Relaxed structures: Pb2OFCl

Films of Pb2OFCl with (110) faces were cut to different thicknesses. Each has the bulk's composition, and bare surfaces. The in-plane lattice was held at the bulk's, and all atoms relaxed.

Pb2OFCl (Cmme), relaxed in PBE (GPAW):
{"group": "Cmme", "cell": {"a": 5.818, "b": 12.782, "c": 5.866}, "sites": [["Cl", "4g", 0, 0.25, 0.2083], ["F", "4b", 0.25, 0, 0.5], ["O", "4a", 0.25, 0, 0], ["Pb", "8m", 0, 0.102, 0.7813]]}

The (110) surface of Pb2OFCl (Cmme), 5.3 Å film, relaxed in PBE (GPAW):
10
Lattice="5.8656 0 0 0 7.0219 0 0 0 17.2346" pbc="T T F"
Pb 1.371 1.26 6.998
Cl 4.479 2.797 7.513
O 0.109 6.618 7.474
F 2.925 6.639 7.459
Pb 1.272 4.755 8.01
Pb 4.594 6.882 9.225
Cl 1.386 1.819 9.721
F 2.94 4.999 9.775
O 5.757 5.02 9.76
Pb 4.495 3.355 10.237

The (110) surface of Pb2OFCl (Cmme), 8.0 Å film, relaxed in PBE (GPAW):
15
Lattice="5.8656 0 0 0 7.0219 0 0 0 19.8922" pbc="T T F"
Pb 1.308 1.263 6.955
Cl 4.732 2.805 7.356
F 2.876 6.583 7.435
O 0.078 6.617 7.46
Pb 1.208 4.784 8.068
Pb 4.494 0.01 9.178
Cl 1.435 1.706 9.946
F 2.849 5.217 9.946
O 5.806 5.217 9.946
Pb 4.494 3.402 10.714
Pb 1.208 5.65 11.824
O 0.078 3.817 12.432
Cl 4.732 0.607 12.537
F 2.876 3.851 12.457
Pb 1.308 2.149 12.937

The (110) surface of Pb2OFCl (Cmme), 10.6 Å film, relaxed in PBE (GPAW):
20
Lattice="5.8656 0 0 0 7.0219 0 0 0 22.5498" pbc="T T F"
Pb 1.215 1.274 6.95
Cl 4.619 2.823 7.402
O 5.849 6.595 7.43
F 2.798 6.593 7.464
Pb 1.154 4.776 8.038
Pb 4.453 0.012 9.138
Cl 1.344 1.748 9.749
F 2.875 5.131 9.944
O 5.811 5.216 9.952
Pb 4.569 3.46 10.734
Pb 1.296 5.771 11.816
O 0.054 4.015 12.598
F 2.991 4.1 12.606
Cl 4.522 0.461 12.801
Pb 1.413 2.197 13.412
Pb 4.711 4.455 14.512
O 0.017 2.636 15.119
F 3.068 2.638 15.086
Cl 1.247 6.408 15.148
Pb 4.65 0.935 15.6
